Al3BN2Sb2 (Cm)

This crystal was built from Ga3BN2As2 (Cm; itself made from GaN by substitution) by replacing Ga by Al, then replacing As by Sb.

Method
The geometry is from r2SCAN (our DFT code, 500 eV cutoff) under symmetry constraints. Values from the hybrid HSE06 (our DFT code), PBEsol (our DFT code) and the machine-learned potential PET-OMat-S follow a separate relaxation.

Computing times, on virtual CPUs of a shared AMD EPYC server
Method | k-points | One run
r2SCAN (our DFT code) | 11×7×11 | 2.8 min on 1 CPU
r2SCAN (VASP) | 11×7×11 | not given
PBEsol (our DFT code) | 11×7×11 | 1.9 min on 1 CPU
rSCAN (VASP) | 11×7×11 | not given
HSE03 (our DFT code) | 10×7×10 | 79 s on 8 CPUs
HSE06 (our DFT code) | 10×7×10 | 92 s on 8 CPUs
PET-OMat-S | n/a | under 1 s on 1 CPU
One run is the wall time to compute the 8-atom cell from scratch, at fixed geometry with those k-points, plus any analysis of its bands, orbitals and charges, which differs between methods.

HSE06 tends to make a metal's bands too wide and its moments too large, so a GGA is often nearer to measurement. The density of states is a broadened average over interpolated bands, and can be 20% or more from the value at the Fermi level itself.

Structure
The crystal is monoclinic (Cm). Its primitive cell in POSCAR format:
Al3BN2Sb2
1.0
0 3.4034 0
-3.1053 0 5.5089
6.8675 -1.7017 -0.0895
B N Al Sb
1 2 3 2
Direct
0.746 0.1511 0.492
0.7062 0.3435 0.4123
0.4168 0.7487 0.8335
0.9676 0.7077 0.9352
0.2559 0.5375 0.5117
0.5348 0.1061 0.0696
0.936 0.2693 0.8721
0.1867 0.886 0.3734

Stability
At 0 K, r2SCAN finds no imaginary vibration at the zone centre.

Properties
Formation energy (eV/atom): r2SCAN gives −0.292, HSE06 gives −0.239, PBEsol gives −0.256, PET-OMat-S gives −0.243
Volume per atom (Å³): r2SCAN gives 15.98, HSE06 gives 15.83, PBEsol gives 15.88, PET-OMat-S gives 16.30
Bulk modulus (GPa): PBEsol gives 98, PET-OMat-S gives 89
Density of states at E_F (states/eV per atom): r2SCAN gives 0.21, HSE06 gives 0.16, PBEsol gives 0.24
Highest phonon at Γ (cm⁻¹): r2SCAN gives 783, HSE06 gives 814, PBEsol gives 820, PET-OMat-S gives 776

It has no band gap in r2SCAN. It has none in HSE03 or HSE06 either. SG4 in the program VASP has no result, as its relaxation didn't settle in 14 steps.